Relaxed structures: RuNiSi4

Films of RuNiSi4 with (101) faces were cut to different thicknesses. Each has the bulk's composition, and bare surfaces. Indices refer to the conventional cell of the ordered crystal (P4/mmm). On the cubic axes of the simpler crystal in which Ni and Ru aren't told apart, (101) is of the type {111}. The in-plane lattice was held at the bulk's, and all atoms relaxed.

RuNiSi4 (P4/mmm), relaxed in PBE (VASP):
{"group": "P4/mmm", "cell": {"a": 3.886, "c": 5.667}, "sites": [["Ni", "1d", 0.5, 0.5, 0.5], ["Ru", "1a", 0, 0, 0], ["Si", "4i", 0, 0.5, 0.2633]]}

The (101) surface of RuNiSi4 (P4/mmm), 6.4 Å film, relaxed in PBE (VASP):
12
Lattice="6.8715 0 0 0 3.8864 0 0 0 17.8929" pbc="T T F"
Si 0.242 0 6.691
Si 3.447 1.943 6.692
Ru 4.739 0 7.28
Ni 1.292 1.943 7.415
Si 2.422 0 8.2
Si 5.933 1.943 8.156
Si 4.726 0 9.693
Si 1.215 1.943 9.737
Ni 5.856 1.943 10.478
Ru 2.409 0 10.613
Si 0.035 0 11.202
Si 3.701 1.943 11.201

The (101) surface of RuNiSi4 (P4/mmm), 9.6 Å film, relaxed in PBE (VASP):
18
Lattice="6.8715 0 0 0 3.8864 0 0 0 21.098" pbc="T T F"
Si 0.301 0 6.672
Si 3.528 1.943 6.665
Ru 4.83 0 7.236
Ni 1.348 1.943 7.402
Si 2.493 0 8.099
Si 5.987 1.943 8.209
Si 4.803 0 9.671
Si 1.241 1.943 9.736
Ru 2.475 0 10.549
Ni 5.911 1.943 10.549
Si 0.147 0 11.427
Si 3.709 1.943 11.362
Si 5.835 1.943 12.889
Si 2.457 0 12.999
Ni 3.602 1.943 13.696
Ru 0.12 0 13.862
Si 4.649 0 14.426
Si 1.422 1.943 14.433

The (101) surface of RuNiSi4 (P4/mmm), 12.8 Å film, relaxed in PBE (VASP):
24
Lattice="6.8715 0 0 0 3.8864 0 0 0 24.3031" pbc="T T F"
Si 0.047 0 6.749
Si 3.308 1.943 6.733
Ru 4.543 0 7.395
Ni 1.138 1.943 7.481
Si 5.777 1.943 8.172
Si 2.233 0 8.275
Si 4.471 0 9.774
Si 1.079 1.943 9.778
Ni 5.653 1.943 10.491
Ru 2.206 0 10.839
Si 6.704 0 11.159
Si 3.581 1.943 11.434
Si 6.043 1.943 12.869
Si 2.92 0 13.144
Ru 0.546 0 13.464
Ni 3.97 1.943 13.812
Si 5.152 0 14.529
Si 1.672 1.943 14.525
Si 0.519 0 16.028
Si 3.847 1.943 16.131
Ni 1.614 1.943 16.822
Ru 5.08 0 16.909
Si 2.705 0 17.554
Si 6.316 1.943 17.57
